Crystal record: CmCo2 (Fd-3m)

This crystal was modelled from CmPt2 (Fd-3m) by replacing Pt by Co.

PBEsol: plane-wave DFT (our DFT code), gave the structure
r2SCAN: meta-GGA DFT (our DFT code), relaxed for itself
optPBE-vdW: plane-wave DFT (VASP), relaxed for itself

Computing times, on virtual CPUs of a shared Intel Xeon server
Method | k-points | One run
PBEsol (our DFT code) | 9×9×9 | 2.5 min on 1 CPU
optPBE-vdW (VASP) | 9×9×9 | not given
r2SCAN (our DFT code) | 9×9×9 | 2.7 min on 1 CPU
One run is the wall time to compute the 6-atom cell from scratch, at fixed geometry with those k-points, plus any analysis of its bands, orbitals and charges, which differs between methods.

The formation energy's elemental references include fcc Cm. Spin-orbit coupling is left out of the properties listed below, though it is strong in a 5f shell. PBEsol: Without a Hubbard U, the 5f levels lie too near the Fermi level, and PBEsol's volumes for magnetic 5f compounds are typically 4 to 5% below the measured ones. r2SCAN: A partly filled 5f shell can settle in one of several states, which need not be the lowest, nor the same in every cell. optPBE-vdW: Without a Hubbard U, the 5f levels lie too near the Fermi level. optPBE-vdW is a nonlocal van der Waals functional whose exchange was fitted to molecular dimers. Bulk CmCo2 was computed with parallel spins. At its relaxed geometry under PBEsol, the lower of two antiparallel starts ends about 25 meV per magnetic atom lower, so the moment, gap and stability given are not the ground state's.

The crystal is cubic (Fd-3m). Its primitive cell in fractional coordinates:
a, b, c = 4.956, 4.956, 4.956 Å; α, β, γ = 60°, 60°, 60°
Co 0.125 0.125 0.125
Co 0.625 0.125 0.125
Co 0.125 0.125 0.625
Co 0.125 0.625 0.125
Cm 0.75 0.75 0.75
Cm 0.5 0.5 0.5

Property | PBEsol | r2SCAN | optPBE-vdW
Formation energy (eV/atom) | −0.172 | −0.032 | −0.181
Spin moment per atom (μB) | 2.67 | 2.98 | 2.82
Volume per atom (Å³) | 14.35 | 15.30 | 15.33
Bulk modulus (GPa) | 109 | n/a | n/a

It has no band gap in PBEsol, and the states at the Fermi level are mainly Co d. OptB86b-vdW in the program VASP disagrees on the spin moment per atom, giving 0.00 μB.

At 0 K, PBEsol finds no imaginary vibration at the zone centre, though r2SCAN finds it unstable against strain.